Trigonal MgCrIn4Se8 from first principles

MgCrIn4Se8 was modelled from MgMnIn4Se8 (R3m) by replacing Mn by Cr.

Our DFT code relaxed the cell in PBEsol, with our DFT code's soft PAW datasets, plane waves to 420 eV, Gaussian smearing of 0.1 eV. That geometry also served for the hybrid HSE06 (our DFT code). A copy was also relaxed with the machine-learned potential PET-OMat-S.

Computing times, on virtual CPUs of a shared AMD EPYC server
Method | k-points | One run
PBEsol (our DFT code) | 5×5×5 | 2.6 min on 1 CPU
SCAN+rVV10 (VASP) | 5×5×5 | not given
r2SCAN (our DFT code) | 5×5×5 | 69 s on 2 CPUs
HSE12s (our DFT code) | 3×3×3 | 73 s on 6 CPUs
HSE06 (our DFT code) | 5×5×5 | 2.1 min on 16 CPUs
PET-OMat-S | n/a | under 1 s on 1 CPU
PBEsol+DMFT (w2dynamics) | 6×6×6 | not given
One run is the wall time to compute the 14-atom cell from scratch, at fixed geometry with those k-points, plus any analysis of its bands, orbitals and charges, which differs between methods. DMFT's k-points and times are for primitive cells, which can have fewer atoms, and one run covers its bands and all the iterations of its loop.

HSE06 tends to make a metal's bands too wide and its moments too large, so a GGA is often nearer to measurement. Bulk MgCrIn4Se8 was computed with parallel spins. At its relaxed geometry under PBEsol, the lower of two antiparallel starts ends about 45 meV per magnetic atom higher, and no other order was tried.

data_MgCrIn4Se8
_symmetry_space_group_name_H-M 'R3m'
_symmetry_Int_Tables_number 160
_cell_length_a 7.961
_cell_length_b 7.961
_cell_length_c 19.26
_cell_angle_alpha 90
_cell_angle_beta 90
_cell_angle_gamma 120
loop_
_atom_site_label
_atom_site_fract_x
_atom_site_fract_y
_atom_site_fract_z
Mg1 0 0 0.0014
Cr1 0 0 0.3785
Se1 0 0 0.1352
Se2 0 0 0.6227
Se3 0.0411 0.5205 0.1274
Se4 0.3026 0.1513 0.3
In1 0 0 0.7596
In2 0.1631 0.3263 0.2147

Formation energy (eV/atom): PBEsol gives −0.568, PET-OMat-S gives −0.595
Spin moment per atom (μB): PBEsol gives 0.25, HSE06 gives 0.27
Volume per atom (Å³): PBEsol gives 25.17, PET-OMat-S gives 26.44
Bulk modulus (GPa): PET-OMat-S gives 49

It has no band gap in PBEsol, and the states at the Fermi level are mainly Se p, Cr d and In s. It has none in HSE06 either. r2SCAN in our DFT code disagrees on the formation energy, giving −0.798 eV/atom. Dynamical mean-field theory (PBEsol+DMFT in w2dynamics; U = 4.5 eV and J = 0.7 eV on Cr d; a static U of 3 eV on Se p) describes the paramagnet at 600 K. Such results depend on U and J, and some true Mott insulators stay metals. The paramagnet is a metal whose carriers scatter strongly off the large moments of Cr, so no mass enhancement is given. It has unscreened d moments of up to 3.8 μB.

At 0 K, PET-OMat-S finds no imaginary vibration at the zone centre.